Crystal record: MnBi2FeO6 (R-3)

This crystal was derived from TiBi2FeO6 (P-1; itself made from LaFeO3 by substitution) by replacing Ti by Mn.

Method
The geometry is from r2SCAN (VASP, 520 eV cutoff) under symmetry constraints. Values from PBEsol (VASP) and the machine-learned potential MACE-MPA-0 follow a separate relaxation.

Computing times, on virtual CPUs of a shared Intel Xeon server
Method | k-points | One run
r2SCAN (VASP) | 7×7×7 | not given
r2SCAN (GPAW) | 7×7×7 | 8 min on 8 CPUs
PBEsol (VASP) | 7×7×7 | not given
LAK (VASP) | 7×7×7 | not given
MACE-MPA-0 | n/a | under 1 s on 1 CPU
One run is the wall time to compute the 10-atom cell from scratch, at fixed geometry with those k-points, plus any analysis of its bands, orbitals and charges, which differs between methods.

A machine-learned potential finds that this structure, once disturbed, distorts and gains at least 15 meV per atom. r2SCAN often misses the gap of magnetic compounds like this one. The formation energy's elemental references include antiferromagnetic fcc Mn. Bulk MnBi2FeO6 was computed with parallel spins. At its relaxed geometry under PBEsol, one antiparallel start ends about 100 meV per magnetic atom higher, and no other order was tried.

Structure
The crystal is trigonal (R-3). Its primitive cell in fractional coordinates:
a, b, c = 5.413, 5.413, 5.413 Å; α, β, γ = 62.88°, 62.88°, 62.88°
O 0.8159 0.6656 0.2898
O 0.2898 0.8159 0.6656
O 0.6656 0.2898 0.8159
O 0.7102 0.1841 0.3344
O 0.3344 0.7102 0.1841
O 0.1841 0.3344 0.7102
Mn 0.5 0.5 0.5
Fe 0 0 0
Bi 0.7323 0.7323 0.7323
Bi 0.2677 0.2677 0.2677

Stability
At 0 K, MACE-MPA-0 finds no imaginary vibration in a supercell of 80 atoms.

Properties
Formation energy (eV/atom): r2SCAN gives −1.553, PBEsol gives −1.396
Spin moment per atom (μB): r2SCAN gives 0.71, PBEsol gives 0.70
Volume per atom (Å³): r2SCAN gives 11.94, PBEsol gives 11.55, MACE-MPA-0 gives 12.58
Bulk modulus (GPa): MACE-MPA-0 gives 105

It has no band gap in r2SCAN, and the states at the Fermi level are mainly Fe d.